Ho2Rh6Co6P7 (P-3)

The starting structure is that of Nd2Rh12P7 (P-3), with Nd replaced by Ho, and the Rh on one of its sites replaced by Co.

VASP relaxed the atoms and the lattice in PBE, with PBE PAW potentials (P, Co, Rh_pv, Ho_3), a 520 eV cutoff, Gaussian smearing of 0.1 eV and 3×3×7 k-points along the computed cell's own vectors. The spins are collinear and spin–orbit coupling is left out, so no moment has an orbital part. An atom's moment is the part within a sphere round it, so the atoms' moments needn't add up to the cell's. In a test, such moments on V to Ni lay typically 0.2 to 0.4 μB from measured ordered moments. In a test, a search of spin orders like the one below ended with antiparallel spins for three in four known antiferromagnets, and with parallel ones for seven in eight ferromagnets.

Computing times, on virtual CPUs of a shared server
Method | k-points | Work | Runs | Total CPU time
PBE (VASP) | 3×3×7 | 1 cell of 21 atoms, relaxed | 4 | 3.7 h
A total includes any relaxation, mostly from another method's geometry, and further runs for band edges, spin states, other properties or references, whose cells and meshes can differ.

A machine-learned potential finds that the relaxed structure, once disturbed, distorts and gains about 7 meV per atom or more. The 4f electrons of Ho are frozen in the core, as in Ho³⁺, so no computed moment includes theirs. By Hund's rules the free ion has 10 μB, from spin and orbit together, and a crystal's field can lower that. The PBE formation energy is against the pure elements, each relaxed by the same method, and has no fitted corrections. In a test on known compounds, such values lay typically 0.05 eV per atom from measured enthalpies, and over 0.18 in one case of ten. It doesn't show whether the crystal is stable against other compounds.

Net spin moment of the 21-atom cell, without the 4f electrons of Ho: PBE gives 3.64 μB
Formation energy: PBE gives −0.837 eV/atom
Volume: PBE gives 13.46 Å³ per atom

In PBE the state given has parallel spins, and no gap or one of under 0.1 eV. Its spins started with sizes of 2.5 μB on Co. The crystal was first relaxed from a start with parallel spins, and two other patterns of signs were then tried at that geometry. The first state is the one given. The nearest other had no atom with a moment of 0.1 μB or more, with a net moment of 0.00 μB for this cell, and lay 19 meV per atom of Co above it. An order that wasn't tried may lie lower. The relaxation kept the symmetry of the atoms and their starting spins. Any distortions of under 0.02 Å were then averaged out.

The crystal is trigonal, P-3 (No. 147), with a = 9.356 Å, c = 3.729 Å. These and the sites are of the conventional cell, and the computed one has 21 atoms.

Element | Site | Position | Spin moment in PBE, without the 4f electrons of Ho (μB)
P | 1b | 0, 0, 1/2 | −0.02
P | 6g | 0.1126, 0.3961, 0.2479 | 0.00
Co | 6g | 0.2526, 0.1069, 0.2588 | 0.55
Rh | 6g | 0.0594, 0.6234, 0.2472 | 0.08
Ho | 2d | 2/3, 1/3, 0.2521 | 0.01